Relaxed structures: Sr3SiO5

In Sr3SiO5, one Sr atom in 12 (6-fold site) was replaced by Mg, Re or Ir. All runs used one cell of 36 atoms, in which the atoms and the lattice relaxed.

Mg substituting for Sr (6-fold site) in Sr3SiO5 (P4/ncc), 1 in 12, relaxed in HSE06:
36
Lattice="7.0911 -0.1022 -0.0482 -0.1022 7.0911 -0.0482 -0.0747 -0.0747 10.5017" pbc="T T T"
Si 6.965 -0.025 0.009
Sr 3.444 6.658 0.134
O 3.159 2.036 0.688
O 0.954 6.444 0.888
O 4.491 4.283 1.027
O 5.778 0.314 1.072
Sr 1.37 1.595 2.306
O 0.335 3.834 2.329
Sr 4.854 2.097 2.577
Mg 1.492 5.46 2.577
Sr 5.357 5.581 2.849
O 3.118 6.616 2.826
O 6.638 1.173 4.083
O 2.669 2.461 4.127
O 0.508 5.998 4.266
O 4.916 3.793 4.466
Sr 0.294 3.507 5.02
Si 6.976 -0.014 5.146
Si 3.559 3.294 5.209
Sr 3.178 -0.012 5.312
O 5.5 6.541 5.777
O 2.742 4.538 5.904
O 0.887 0.554 6.403
O 3.922 2.264 6.413
O -0.016 3.554 7.474
Sr 4.892 4.789 7.532
Sr 5.633 1.244 7.828
Sr 1.349 5.527 7.828
Sr 2.088 1.985 8.125
O 3.323 6.893 8.182
O 4.612 2.955 9.244
O 6.322 5.99 9.254
O 2.339 4.135 9.752
O 0.336 1.377 9.879
Sr 6.889 3.699 10.344
Si 3.583 3.318 10.447

Mg substituting for Sr (6-fold site) in Sr3SiO5 (P4/ncc), 1 in 12, relaxed in PBEsol:
36
Lattice="6.8918 -0.0699 -0.0212 -0.0699 6.8918 -0.0212 -0.0311 -0.0311 10.7008" pbc="T T T"
Si 6.826 -0.03 0.017
Si 3.486 3.321 -0.018
Sr 3.374 6.623 0.091
O 2.886 2.075 0.847
O 4.312 4.275 1.03
O 0.964 6.191 0.998
O 5.714 0.596 1.053
O 0.272 3.668 2.401
Sr 1.271 1.429 2.543
Sr 4.653 2.154 2.654
Mg 1.623 5.183 2.654
Sr 5.378 5.535 2.765
O 3.138 6.534 2.907
O 6.211 1.092 4.255
O 2.531 2.494 4.278
O 0.616 5.842 4.31
O 4.731 3.921 4.461
Sr 0.184 3.432 5.217
Si 6.836 -0.019 5.291
Si 3.485 3.32 5.326
Sr 3.28 -0.015 5.398
O 2.653 4.471 6.168
O 5.591 6.212 6.189
O 1.018 0.686 6.382
O 4.028 2.276 6.467
O 0.001 3.462 7.675
Sr 4.703 4.65 7.876
Sr 5.566 1.21 8.004
Sr 1.249 5.526 8.004
Sr 2.126 2.073 8.132
O 3.314 6.775 8.333
O 4.5 2.748 9.542
O 6.089 5.757 9.627
O 0.564 1.184 9.82
O 2.305 4.123 9.841
Sr 6.79 3.496 10.61

Mg substituting for Sr (6-fold site) in Sr3SiO5 (P4/ncc), 1 in 12, relaxed in r2SCAN:
36
Lattice="6.9301 -0.0727 -0.0209 -0.0727 6.9301 -0.0209 -0.0306 -0.0306 10.7335" pbc="T T T"
Si 6.86 -0.036 0.02
Si 3.51 3.339 -0.018
Sr 3.384 6.658 0.09
O 2.896 2.104 0.842
O 5.758 0.611 1.042
O 4.351 4.278 1.018
O 0.94 6.222 1.005
O 0.286 3.7 2.43
Sr 1.279 1.442 2.554
Sr 4.677 2.165 2.662
Mg 1.608 5.235 2.662
Sr 5.4 5.563 2.771
O 3.142 6.556 2.895
O 6.232 1.084 4.283
O 2.564 2.491 4.307
O 0.62 5.903 4.32
O 4.738 3.946 4.483
Sr 0.184 3.458 5.235
Si 6.878 -0.018 5.305
Si 3.503 3.332 5.343
Sr 3.305 -0.02 5.416
O 2.659 4.471 6.174
O 5.655 6.232 6.207
O 1.016 0.701 6.382
O 4.06 2.305 6.482
O 0.003 3.481 7.724
Sr 4.722 4.67 7.903
Sr 5.599 1.212 8.029
Sr 1.245 5.567 8.029
Sr 2.142 2.089 8.155
O 3.331 6.809 8.334
O 4.507 2.751 9.576
O 6.11 5.795 9.676
O 0.579 1.156 9.851
O 2.34 4.153 9.884
Sr 6.831 3.506 10.642

Re substituting for Sr (6-fold site) in Sr3SiO5 (P4/ncc), 1 in 12, spin-polarized, relaxed in HSE06:
36
Lattice="7.0354 -0.1541 -0.0487 -0.1541 7.0354 -0.0487 -0.0756 -0.0756 10.6977" pbc="T T T"
Si 3.607 3.351 -0.047
Sr 3.404 6.623 0.051
O 3.076 2.049 0.775
O 0.947 6.42 0.759
O 4.528 4.252 0.959
O 5.809 0.358 1.084
Sr 1.327 1.469 2.409
O 0.232 3.76 2.384
Sr 4.776 2.068 2.626
Re 1.718 5.126 2.626
Sr 5.374 5.516 2.842
O 3.084 6.611 2.867
O 6.485 1.034 4.167
O 2.591 2.315 4.292
O 4.794 3.767 4.476
O 0.423 5.896 4.492
Sr 0.22 3.44 5.2
Si 6.872 -0.078 5.301
Si 3.493 3.236 5.298
Sr 3.161 -0.044 5.456
O 5.382 6.433 6.004
O 2.659 4.435 6.06
O 0.85 0.639 6.508
O 3.961 2.25 6.508
O -0.082 3.564 7.644
Sr 4.742 4.686 7.725
Sr 5.581 1.186 7.975
Sr 1.228 5.54 7.975
Sr 2.082 2.026 8.224
O 3.204 6.85 8.305
O 4.518 2.807 9.441
O 6.129 5.917 9.441
O 0.335 1.386 9.945
O 2.333 4.109 9.889
Sr 6.811 3.607 10.494
Si 6.846 -0.105 10.648

Re substituting for Sr (6-fold site) in Sr3SiO5 (P4/ncc), 1 in 12, spin-polarized, relaxed in PBEsol:
36
Lattice="6.9377 -0.1478 -0.04 -0.1478 6.9377 -0.04 -0.0609 -0.0609 10.7169" pbc="T T T"
Si 6.832 -0.033 -0.039
Si 3.541 3.31 -0.035
Sr 3.353 6.567 0.042
O 2.967 2.034 0.813
O 0.924 6.276 0.821
O 4.492 4.216 0.957
O 5.733 0.445 1.087
O 0.214 3.702 2.415
Sr 1.278 1.42 2.464
Sr 4.673 2.087 2.639
Re 1.72 5.04 2.639
Sr 5.339 5.481 2.815
O 3.058 6.546 2.864
O 6.314 1.026 4.192
O 2.544 2.268 4.321
O 4.726 3.792 4.466
O 0.484 5.836 4.457
Sr 0.193 3.406 5.236
Si 6.793 -0.073 5.317
Si 3.449 3.219 5.313
Sr 3.164 -0.056 5.455
O 2.591 4.379 6.13
O 5.362 6.276 6.089
O 0.883 0.678 6.494
O 3.983 2.228 6.508
O -0.076 3.511 7.682
Sr 4.652 4.607 7.801
Sr 5.543 1.155 7.998
Sr 1.188 5.51 7.998
Sr 2.091 2.047 8.195
O 3.188 6.774 8.313
O 4.471 2.715 9.487
O 6.021 5.816 9.502
O 0.423 1.337 9.907
O 2.319 4.108 9.866
Sr 6.755 3.535 10.541

Re substituting for Sr (6-fold site) in Sr3SiO5 (P4/ncc), 1 in 12, spin-polarized, relaxed in r2SCAN:
36
Lattice="6.9787 -0.1525 -0.0386 -0.1525 6.9787 -0.0386 -0.0588 -0.0588 10.7647" pbc="T T T"
Si 3.565 3.325 -0.035
Sr 3.372 6.614 0.037
O 2.981 2.064 0.815
O 0.909 6.316 0.808
O 4.506 4.23 0.954
O 5.785 0.456 1.08
O 0.218 3.716 2.434
Sr 1.288 1.419 2.482
Sr 4.705 2.092 2.653
Re 1.742 5.055 2.653
Sr 5.378 5.509 2.823
O 3.08 6.579 2.871
O 6.341 1.012 4.225
O 2.567 2.291 4.352
O 4.733 3.816 4.49
O 0.48 5.888 4.498
Si 6.833 -0.076 5.347
Si 3.472 3.232 5.341
Sr 0.183 3.424 5.268
Sr 3.191 -0.06 5.485
O 2.609 4.384 6.15
O 5.412 6.308 6.126
O 0.874 0.699 6.508
O 4.018 2.25 6.526
O -0.076 3.54 7.738
Sr 4.669 4.636 7.845
Sr 5.576 1.162 8.035
Sr 1.179 5.559 8.035
Sr 2.102 2.069 8.225
O 3.198 6.814 8.332
O 4.488 2.721 9.544
O 6.039 5.864 9.562
O 0.43 1.326 9.944
O 2.354 4.129 9.92
Sr 6.798 3.547 10.585
Si 6.814 -0.095 10.723

Ir substituting for Sr (6-fold site) in Sr3SiO5 (P4/ncc), 1 in 12, spin-polarized, relaxed in HSE06:
36
Lattice="6.9222 -0.0763 -0.0329 -0.0763 6.9222 -0.0329 -0.0478 -0.0478 10.8613" pbc="T T T"
Si 0 0.038 0.014
Sr 3.458 6.663 -0.001
O 1.127 6.028 0.664
O 2.996 2.142 0.854
O 4.403 4.365 0.892
O 5.884 0.503 1.122
Sr 1.263 1.635 2.523
O 0.027 3.951 2.461
Sr 4.661 2.161 2.682
Ir 1.288 5.534 2.682
Sr 5.187 5.559 2.842
O 2.871 6.795 2.904
O 6.319 0.938 4.243
O 2.457 2.419 4.473
O 4.68 3.826 4.511
O 0.794 5.695 4.701
Si 3.477 3.243 5.436
Sr 0.159 3.364 5.366
Si 6.784 6.822 5.351
Sr 3.192 -0.057 5.535
O 5.543 6.179 6.168
O 2.735 4.376 6.357
O 0.897 0.681 6.541
O 4.083 2.189 6.529
O -0.011 3.47 7.816
Sr 4.719 4.633 7.976
Sr 5.61 1.164 8.113
Sr 1.282 5.492 8.113
Sr 2.141 2.055 8.25
O 3.304 6.785 8.41
O 4.585 2.691 9.697
O 6.093 5.877 9.685
O 2.398 4.04 9.869
O 0.595 1.231 10.058
Sr 6.832 3.582 10.691
Si 3.531 3.298 10.79

Ir substituting for Sr (6-fold site) in Sr3SiO5 (P4/ncc), 1 in 12, spin-polarized, relaxed in PBEsol:
36
Lattice="6.7891 -0.0604 -0.0225 -0.0604 6.7891 -0.0225 -0.0303 -0.0303 10.9485" pbc="T T T"
Si 0.031 0.019 0.012
O 1.14 5.841 0.697
O 2.8 2.158 0.898
O 4.358 4.291 0.885
O 5.834 0.648 1.116
O 0.007 3.862 2.515
Sr 1.179 1.612 2.63
Sr 4.505 2.208 2.715
Ir 1.293 5.421 2.715
Sr 5.102 5.534 2.799
O 2.851 6.707 2.914
O 6.066 0.879 4.313
O 2.422 2.356 4.544
O 4.555 3.914 4.531
O 0.873 5.573 4.732
Si 6.695 6.683 5.417
Si 3.423 3.23 5.492
Sr 0.086 3.315 5.503
Sr 3.162 6.717 5.545
O 5.575 5.96 6.361
O 0.931 0.755 6.53
O 4.16 2.202 6.55
O 2.639 4.283 6.487
O 0.002 3.392 7.968
Sr 4.605 4.526 8.13
Sr 5.558 1.125 8.189
Sr 2.157 2.078 8.248
Sr 1.22 5.463 8.189
O 3.291 6.681 8.41
O 4.482 2.523 9.828
O 5.928 5.752 9.848
O 2.4 4.044 9.891
O 0.724 1.108 10.017
Sr -0.034 3.521 10.833
Si 3.453 3.26 10.886
Sr 3.368 6.597 10.875

Ir substituting for Sr (6-fold site) in Sr3SiO5 (P4/ncc), 1 in 12, spin-polarized, relaxed in r2SCAN:
36
Lattice="6.8136 -0.05 -0.017 -0.05 6.8136 -0.017 -0.0213 -0.0213 11.0086" pbc="T T T"
Si 0.034 0.006 0.006
O 1.125 5.838 0.699
O 2.759 2.212 0.9
O 4.381 4.278 0.89
O 5.902 0.691 1.109
O 0.015 3.872 2.572
Sr 1.177 1.624 2.673
Sr 4.509 2.244 2.735
Ir 1.316 5.437 2.735
Sr 5.129 5.576 2.797
O 2.881 6.738 2.898
O 6.062 0.851 4.361
O 2.475 2.372 4.58
O 4.541 3.994 4.571
O 0.915 5.627 4.771
Si 3.448 3.262 5.528
Si 6.747 6.719 5.464
Sr 0.074 3.356 5.556
Sr 3.222 6.74 5.584
O 5.68 5.961 6.429
O 0.924 0.801 6.538
O 2.642 4.275 6.532
O 4.23 2.259 6.566
O 0.013 3.41 8.074
Sr 5.592 1.14 8.239
Sr 4.625 4.552 8.2
Sr 1.224 5.508 8.239
Sr 2.18 2.106 8.279
O 3.322 6.718 8.405
O 4.473 2.502 9.913
O 2.457 4.09 9.946
O 5.931 5.807 9.941
O 0.771 1.052 10.049
Sr -0.008 3.509 10.895
Sr 3.375 6.658 10.923
Si 3.47 3.283 10.951
